Li3MgIr4Zn4 (Cm)

Li3MgIr4Zn4 was built from MgRhZn (Amm2) by replacing 75% of the Mg by Li in an ordered pattern, then replacing Rh by Ru, then replacing Ru by Ir.

Our DFT code relaxed the cell in r2SCAN, with our DFT code's soft PAW datasets, plane waves to 500 eV, Gaussian smearing of 0.1 eV. That geometry also served for the hybrid HSE06 (our DFT code). A copy was also relaxed with PBEsol (our DFT code) and the machine-learned potential SevenNet-l3i5.

Computing times, on virtual CPUs of a shared AMD EPYC server
Method | k-points | One run
r2SCAN (our DFT code) | 7×7×4 | 2.1 min on 1 CPU
r2SCAN (GPAW) | 7×7×4 | not given
PBEsol (our DFT code) | 7×7×4 | 80 s on 1 CPU
OFR2 (VASP) | 7×7×4 | not given
r2SCAN+D3(BJ)-ATM+SOC (our DFT code) | 7×7×4 | 2.9 min on 2 CPUs
HSE06 (our DFT code) | 7×7×4 | 2.1 min on 6 CPUs
SevenNet-l3i5 | n/a | under 1 s on 1 CPU
One run is the wall time to compute the 12-atom cell from scratch, at fixed geometry with those k-points, plus any analysis of its bands, orbitals and charges, which differs between methods.

The cell's proportions changed by 27% as it relaxed. HSE06 tends to make a metal's bands too wide and its moments too large, so a GGA is often nearer to measurement. The density of states is a broadened average over interpolated bands, and can be 20% or more from the value at the Fermi level itself.

The crystal is monoclinic (Cm). Its primitive cell in extended XYZ format, in Å:
12
Lattice="4.2644 2.7682 -0.0056 -4.2644 2.7682 -0.0056 0 -1.3401 6.9082" pbc="T T T"
Li -0.013 4.85 0.538
Li 0.013 2.082 0.543
Li -2.132 2.102 3.54
Mg 2.132 2.093 3.584
Zn 0.044 -0.656 5.142
Zn -0.044 2.112 5.136
Zn -2.132 3.425 1.218
Zn 2.132 3.492 1.191
Ir 0.008 3.485 2.797
Ir -0.008 0.717 2.803
Ir 2.132 0.716 5.92
Ir -2.132 0.739 5.903

Property | r2SCAN | HSE06 | PBEsol | SevenNet-l3i5
Formation energy (eV/atom) | −0.228 | n/a | −0.167 | −0.256
Volume per atom (Å³) | 13.59 | n/a | 13.46 | 14.07
Density of states within 0.4 eV of E_F (states/eV per atom) | 0.58 | 0.45 | 0.63 | n/a

It has no band gap in r2SCAN, and the states at the Fermi level are mainly Ir d. It has none in HSE06 either.

At 0 K, SevenNet-l3i5 finds it unstable, with imaginary vibration at the zone centre (down to 84i cm⁻¹).